Relaxed structures: CrCuAl

In CrCuAl, a fraction x of the Cr atoms was replaced by W. Every composition used one cell of 12 atoms with 4 of these sites, and the atoms and the lattice relaxed.

CrCuAl (P4/nmm), relaxed in AM05 (VASP):
{"group": "P4/nmm", "origin": 2, "cell": {"a": 2.932, "c": 8.475}, "sites": [["Al", "2c", 0.25, 0.25, 0.2511], ["Cr", "2c", 0.25, 0.25, 0.9335], ["Cu", "2c", 0.25, 0.25, 0.5839]]}

Cr3WCu4Al4 (I4mm), relaxed in PBEsol (our DFT code):
{"group": "I4mm", "cell": {"a": 4.243, "c": 16.883}, "sites": [["Al", "2a", 0, 0, 0.1221], ["Al", "2a", 0, 0, 0.6213], ["Al", "4b", 0, 0.5, 0.38], ["Cr", "2a", 0, 0, 0.2815], ["Cr", "4b", 0, 0.5, 0.2129], ["Cu", "2a", 0, 0, 0.4602], ["Cu", "2a", 0, 0, 0.959], ["Cu", "4b", 0, 0.5, 0.0423], ["W", "2a", 0, 0, 0.7855]]}

Cr3WCu4Al4 (I4mm), relaxed in BEEF-vdW (VASP):
{"group": "I4mm", "cell": {"a": 4.291, "c": 17.229}, "sites": [["Al", "2a", 0, 0, 0.124], ["Al", "2a", 0, 0, 0.6232], ["Al", "4b", 0, 0.5, 0.3782], ["Cr", "2a", 0, 0, 0.2819], ["Cr", "4b", 0, 0.5, 0.2126], ["Cu", "2a", 0, 0, 0.4592], ["Cu", "2a", 0, 0, 0.958], ["Cu", "4b", 0, 0.5, 0.0434], ["W", "2a", 0, 0, 0.7854]]}

Cr3WCu4Al4 (I4mm), relaxed in HSE06 (our DFT code):
{"group": "I4mm", "cell": {"a": 4.233, "c": 17.261}, "sites": [["Al", "2a", 0, 0, 0.1245], ["Al", "2a", 0, 0, 0.6242], ["Al", "4b", 0, 0.5, 0.378], ["Cr", "2a", 0, 0, 0.2806], ["Cr", "4b", 0, 0.5, 0.2134], ["Cu", "2a", 0, 0, 0.4596], ["Cu", "2a", 0, 0, 0.9576], ["Cu", "4b", 0, 0.5, 0.0429], ["W", "2a", 0, 0, 0.7848]]}

CrWCu2Al2 (P4mm), relaxed in r2SCAN (our DFT code):
{"group": "P4mm", "cell": {"a": 3.051, "c": 8.512}, "sites": [["Al", "1a", 0, 0, 0.2597], ["Al", "1b", 0.5, 0.5, 0.7341], ["Cr", "1b", 0.5, 0.5, 0.0801], ["Cu", "1a", 0, 0, 0.5788], ["Cu", "1b", 0.5, 0.5, 0.4156], ["W", "1a", 0, 0, 0.9317]]}

CrWCu2Al2 (P4mm), relaxed in PBEsol (our DFT code):
{"group": "P4mm", "cell": {"a": 3.047, "c": 8.45}, "sites": [["Al", "1a", 0, 0, 0.2601], ["Al", "1b", 0.5, 0.5, 0.7341], ["Cr", "1b", 0.5, 0.5, 0.0801], ["Cu", "1a", 0, 0, 0.579], ["Cu", "1b", 0.5, 0.5, 0.415], ["W", "1a", 0, 0, 0.9317]]}

CrWCu2Al2 (P4mm), relaxed in AM05 (VASP):
{"group": "P4mm", "cell": {"a": 3.036, "c": 8.473}, "sites": [["Al", "1a", 0, 0, 0.259], ["Al", "1b", 0.5, 0.5, 0.7352], ["Cr", "1b", 0.5, 0.5, 0.0791], ["Cu", "1a", 0, 0, 0.5791], ["Cu", "1b", 0.5, 0.5, 0.4153], ["W", "1a", 0, 0, 0.9323]]}

CrWCu2Al2 (P4mm), relaxed in BEEF-vdW (VASP):
{"group": "P4mm", "cell": {"a": 3.082, "c": 8.611}, "sites": [["Al", "1a", 0, 0, 0.2564], ["Al", "1b", 0.5, 0.5, 0.7376], ["Cr", "1b", 0.5, 0.5, 0.0804], ["Cu", "1a", 0, 0, 0.5809], ["Cu", "1b", 0.5, 0.5, 0.4129], ["W", "1a", 0, 0, 0.9317]]}

CrWCu2Al2 (P4mm), relaxed in HSE06 (our DFT code):
{"group": "P4mm", "cell": {"a": 3.044, "c": 8.628}, "sites": [["Al", "1a", 0, 0, 0.2545], ["Al", "1b", 0.5, 0.5, 0.7374], ["Cr", "1b", 0.5, 0.5, 0.0793], ["Cu", "1a", 0, 0, 0.5809], ["Cu", "1b", 0.5, 0.5, 0.4146], ["W", "1a", 0, 0, 0.9333]]}

CrW3Cu4Al4 (I4mm), relaxed in PBEsol (our DFT code):
{"group": "I4mm", "cell": {"a": 4.4, "c": 16.855}, "sites": [["Al", "2a", 0, 0, 0.1156], ["Al", "2a", 0, 0, 0.616], ["Al", "4b", 0, 0.5, 0.3831], ["Cr", "2a", 0, 0, 0.7868], ["Cu", "2a", 0, 0, 0.4585], ["Cu", "2a", 0, 0, 0.9585], ["Cu", "4b", 0, 0.5, 0.0405], ["W", "2a", 0, 0, 0.2921], ["W", "4b", 0, 0.5, 0.2125]]}

CrW3Cu4Al4 (I4mm), relaxed in BEEF-vdW (VASP):
{"group": "I4mm", "cell": {"a": 4.454, "c": 17.147}, "sites": [["Al", "2a", 0, 0, 0.1174], ["Al", "2a", 0, 0, 0.6177], ["Al", "4b", 0, 0.5, 0.3814], ["Cr", "2a", 0, 0, 0.7871], ["Cu", "2a", 0, 0, 0.4577], ["Cu", "2a", 0, 0, 0.9575], ["Cu", "4b", 0, 0.5, 0.0414], ["W", "2a", 0, 0, 0.292], ["W", "4b", 0, 0.5, 0.2125]]}

CrW3Cu4Al4 (I4mm), relaxed in HSE06 (our DFT code):
{"group": "I4mm", "cell": {"a": 4.407, "c": 17.135}, "sites": [["Al", "2a", 0, 0, 0.1179], ["Al", "2a", 0, 0, 0.6172], ["Al", "4b", 0, 0.5, 0.3809], ["Cr", "2a", 0, 0, 0.7861], ["Cu", "2a", 0, 0, 0.4577], ["Cu", "2a", 0, 0, 0.9585], ["Cu", "4b", 0, 0.5, 0.0413], ["W", "2a", 0, 0, 0.2916], ["W", "4b", 0, 0.5, 0.2133]]}

WCuAl (P4/nmm), relaxed in r2SCAN (our DFT code):
{"group": "P4/nmm", "origin": 2, "cell": {"a": 3.171, "c": 8.461}, "sites": [["Al", "2c", 0.25, 0.25, 0.2698], ["Cu", "2c", 0.25, 0.25, 0.5823], ["W", "2c", 0.25, 0.25, 0.9202]]}

WCuAl (P4/nmm), relaxed in PBEsol (our DFT code):
{"group": "P4/nmm", "origin": 2, "cell": {"a": 3.164, "c": 8.414}, "sites": [["Al", "2c", 0.25, 0.25, 0.2703], ["Cu", "2c", 0.25, 0.25, 0.5827], ["W", "2c", 0.25, 0.25, 0.92]]}

WCuAl (P4/nmm), relaxed in AM05 (VASP):
{"group": "P4/nmm", "origin": 2, "cell": {"a": 3.15, "c": 8.432}, "sites": [["Al", "2c", 0.25, 0.25, 0.2691], ["Cu", "2c", 0.25, 0.25, 0.5825], ["W", "2c", 0.25, 0.25, 0.9209]]}

WCuAl (P4/nmm), relaxed in BEEF-vdW (VASP):
{"group": "P4/nmm", "origin": 2, "cell": {"a": 3.203, "c": 8.552}, "sites": [["Al", "2c", 0.25, 0.25, 0.2668], ["Cu", "2c", 0.25, 0.25, 0.5843], ["W", "2c", 0.25, 0.25, 0.9202]]}

WCuAl (P4/nmm), relaxed in HSE06 (our DFT code):
{"group": "P4/nmm", "origin": 2, "cell": {"a": 3.177, "c": 8.519}, "sites": [["Al", "2c", 0.25, 0.25, 0.2661], ["Cu", "2c", 0.25, 0.25, 0.5843], ["W", "2c", 0.25, 0.25, 0.9215]]}
